Relaxed structures: LiSrP

In LiSrP, one P atom in 16 was replaced by Se or Te. All runs used one cell of 48 atoms, in which the atoms and the lattice relaxed.

Se substituting for P in LiSrP (P4/nmm), 1 in 16, relaxed in r2SCAN:
{"group": "I4mm", "cell": {"a": 12.373, "c": 13.643}, "sites": [["Li", "8c", 0.1264, 0.1264, 0.874], ["Li", "8c", 0.1298, 0.1298, 0.3782], ["Li", "16e", 0.125, 0.3741, 0.8755], ["P", "2a", 0, 0, 0.7682], ["P", "4b", 0, 0.5, 0.2663], ["P", "8c", 0.249, 0.249, 0.2662], ["P", "8d", 0, 0.2487, 0.4818], ["P", "8d", 0, 0.2498, 0.9838], ["Se", "2a", 0, 0, 0.2648], ["Sr", "2a", 0, 0, 0.0288], ["Sr", "2a", 0, 0, 0.5401], ["Sr", "4b", 0, 0.5, 0.0347], ["Sr", "8c", 0.249, 0.249, 0.0378], ["Sr", "8d", 0, 0.2502, 0.713], ["Sr", "8d", 0, 0.2557, 0.2132]]}

Se substituting for P in LiSrP (P4/nmm), 1 in 16, relaxed in PBEsol:
{"group": "I4mm", "cell": {"a": 12.223, "c": 13.544}, "sites": [["Li", "8c", 0.1264, 0.1264, 0.8741], ["Li", "8c", 0.1292, 0.1292, 0.3779], ["Li", "16e", 0.1251, 0.3742, 0.8754], ["P", "2a", 0, 0, 0.7683], ["P", "4b", 0, 0.5, 0.2663], ["P", "8c", 0.249, 0.249, 0.266], ["P", "8d", 0, 0.2488, 0.4822], ["P", "8d", 0, 0.2498, 0.9838], ["Se", "2a", 0, 0, 0.2652], ["Sr", "2a", 0, 0, 0.0295], ["Sr", "2a", 0, 0, 0.5408], ["Sr", "4b", 0, 0.5, 0.0352], ["Sr", "8c", 0.2492, 0.2492, 0.0383], ["Sr", "8d", 0, 0.2502, 0.7126], ["Sr", "8d", 0, 0.2556, 0.2125]]}

Te substituting for P in LiSrP (P4/nmm), 1 in 16, relaxed in r2SCAN:
{"group": "I4mm", "cell": {"a": 12.425, "c": 13.693}, "sites": [["Li", "8c", 0.1277, 0.1277, 0.8729], ["Li", "8c", 0.1335, 0.1335, 0.3802], ["Li", "16e", 0.1249, 0.3738, 0.8759], ["P", "2a", 0, 0, 0.7684], ["P", "4b", 0, 0.5, 0.2666], ["P", "8c", 0.2496, 0.2496, 0.2662], ["P", "8d", 0, 0.2497, 0.4831], ["P", "8d", 0, 0.2503, 0.983], ["Sr", "2a", 0, 0, 0.0211], ["Sr", "2a", 0, 0, 0.5386], ["Sr", "4b", 0, 0.5, 0.034], ["Sr", "8c", 0.2483, 0.2483, 0.0392], ["Sr", "8d", 0, 0.2498, 0.7132], ["Sr", "8d", 0, 0.2603, 0.212], ["Te", "2a", 0, 0, 0.2641]]}

Te substituting for P in LiSrP (P4/nmm), 1 in 16, relaxed in PBEsol:
{"group": "I4mm", "cell": {"a": 12.274, "c": 13.59}, "sites": [["Li", "8c", 0.1276, 0.1276, 0.8731], ["Li", "8c", 0.1332, 0.1332, 0.3801], ["Li", "16e", 0.125, 0.3739, 0.8758], ["P", "2a", 0, 0, 0.7685], ["P", "4b", 0, 0.5, 0.2667], ["P", "8c", 0.2496, 0.2496, 0.2658], ["P", "8d", 0, 0.2498, 0.4834], ["P", "8d", 0, 0.2502, 0.983], ["Sr", "2a", 0, 0, 0.0221], ["Sr", "2a", 0, 0, 0.5392], ["Sr", "4b", 0, 0.5, 0.0345], ["Sr", "8c", 0.2484, 0.2484, 0.0396], ["Sr", "8d", 0, 0.2498, 0.7127], ["Sr", "8d", 0, 0.2601, 0.2113], ["Te", "2a", 0, 0, 0.2647]]}
